Crystal record: Sr2PBr (R-3m)

This crystal was derived from Sr2NBr (R-3m) by replacing N by P.

Method
VASP relaxed the cell in PBEsol, with PBE PAW potentials (P, Br, Sr_sv), a 520 eV cutoff, Gaussian smearing of 0.02 eV. That geometry also served for GLLB-SC (GPAW).

Computing times, on virtual CPUs of a shared Intel Xeon server
Method | k-points | One run
PBEsol (VASP) | 9×9×9 | not given
GLLB-SC (GPAW) | 9×9×9 | 9.7 min on 2 CPUs
One run is the wall time to compute the 4-atom cell from scratch, at fixed geometry with those k-points, plus any analysis of its bands, orbitals and charges, which differs between methods.

The formation energy's elemental references include the Br2 molecule and orthorhombic P. For the thermal conductivity, force constants were fitted to randomly displaced supercells, with k-meshes of their own, for the phonons' Boltzmann equation with three-phonon, four-phonon and isotope scattering. The crystal is perfect, ordered and at its 0 K volume, and conduction by electrons is left out. With PBEsol, half of 51 measured crystals came within a fifth and nine in ten within a factor of 1.7, not counting the softest and most anharmonic, for which no value is given. Heat that tunnels between modes is added, by Wigner's formula. For soft crystals, as here, the conductivity has typically come out a fifth too low. A learned potential lacks long-range dipole forces, and is typically 10 to 25% from DFT.

Properties
Band gap (eV): PBEsol gives 1.39, GLLB-SC gives 3.31
Formation energy (eV/atom): PBEsol gives −1.641
Volume per atom (Å³): PBEsol gives 30.80
Mean lattice thermal conductivity at 300 K (W/(m K)): PBEsol gives 1.91

In PBEsol the gap is indirect; the valence edge is mainly P p and Sr d; the conduction edge is mainly Sr d.

Stability
At 0 K, PBEsol finds no imaginary vibration at the zone centre.

Structure
The crystal is trigonal (R-3m). Its primitive cell in POSCAR format:
Sr2PBr
1.0
2.2069 3.8224 0
-2.2069 3.8224 0
0 -2.5483 7.3016
P Br Sr
1 1 2
Direct
0.5 0.5 0.5
0 0 0
0.7633 0.7633 0.2898
0.2367 0.2367 0.7102